Relaxed structures: Na2S

Films of Na2S with (111) faces were cut to different thicknesses. Each has the bulk's composition, and bare surfaces. The in-plane lattice was held at the bulk's, and all atoms relaxed.

The (111) surface of Na2S (Fm-3m), 3.8 Å film, relaxed in r2SCAN (GPAW):
3
Lattice="4.6086 0 0 -2.3043 3.9912 0 0 0 14.8815" pbc="T T F"
Na 0 0 6.556
S 2.304 1.33 7.441
Na 0 2.661 8.325

The (111) surface of Na2S (Fm-3m), 7.5 Å film, relaxed in r2SCAN (GPAW):
6
Lattice="4.6086 0 0 -2.3043 3.9912 0 0 0 18.6444" pbc="T T F"
Na 0 0 6.574
S 2.304 1.33 7.416
Na 0 2.661 8.4
Na 2.304 1.33 10.245
S 0 2.661 11.228
Na 0 0 12.07

The (111) surface of Na2S (Fm-3m), 11.3 Å film, relaxed in r2SCAN (GPAW):
9
Lattice="4.6086 0 0 -2.3043 3.9912 0 0 0 22.4074" pbc="T T F"
Na 0 0 6.573
S 2.304 1.33 7.415
Na 0 2.661 8.389
Na 2.304 1.33 10.254
S 0 2.661 11.204
Na 0 0 12.154
Na 0 2.661 14.019
S 0 0 14.992
Na 2.304 1.33 15.835

The (111) surface of Na2S (Fm-3m), 15.1 Å film, relaxed in r2SCAN (GPAW):
12
Lattice="4.6086 0 0 -2.3043 3.9912 0 0 0 26.1703" pbc="T T F"
Na 0 0 6.567
S 2.304 1.33 7.41
Na 0 2.661 8.386
Na 2.304 1.33 10.249
S 0 2.661 11.201
Na 0 0 12.144
Na 0 2.661 14.027
S 0 0 14.969
Na 2.304 1.33 15.922
Na 0 0 17.785
S 2.304 1.33 18.76
Na 0 2.661 19.603
